Relaxed structures: In3Al2P5

In In3Al2P5, every P atom was replaced by N or As. Each began in the structure of In3Al2P5, and the atoms and the lattice relaxed within its symmetry.

In3Al2P5 (I-4m2), relaxed in LDA (ABINIT):
{"group": "I-4m2", "cell": {"a": 4.005, "c": 28.272}, "sites": [["Al", "4e", 0, 0, 0.2957], ["In", "2b", 0, 0, 0.5], ["In", "4e", 0, 0, 0.1059], ["P", "2c", 0, 0.5, 0.25], ["P", "4f", 0, 0.5, 0.053], ["P", "4f", 0, 0.5, 0.6595]]}

In3Al2N5 (I-4m2), relaxed in PBEsol (Quantum ESPRESSO):
{"group": "I-4m2", "cell": {"a": 3.348, "c": 23.635}, "sites": [["Al", "4e", 0, 0, 0.2911], ["In", "2b", 0, 0, 0.5], ["In", "4e", 0, 0, 0.1117], ["N", "2c", 0, 0.5, 0.25], ["N", "4f", 0, 0.5, 0.0558], ["N", "4f", 0, 0.5, 0.6682]]}

In3Al2N5 (I-4m2), relaxed in LDA (ABINIT):
{"group": "I-4m2", "cell": {"a": 3.319, "c": 23.424}, "sites": [["Al", "4e", 0, 0, 0.2909], ["In", "2b", 0, 0, 0.5], ["In", "4e", 0, 0, 0.1119], ["N", "2c", 0, 0.5, 0.25], ["N", "4f", 0, 0.5, 0.0559], ["N", "4f", 0, 0.5, 0.6686]]}

In3Al2As5 (I-4m2), held on the lattice of In3Al2P5, relaxed in LDA (ABINIT):
{"group": "I-4m2", "cell": {"a": 4.005, "c": 28.273}, "sites": [["Al", "4e", 0, 0, 0.2956], ["As", "2c", 0, 0.5, 0.25], ["As", "4f", 0, 0.5, 0.0531], ["As", "4f", 0, 0.5, 0.6597], ["In", "2b", 0, 0, 0.5], ["In", "4e", 0, 0, 0.1061]]}
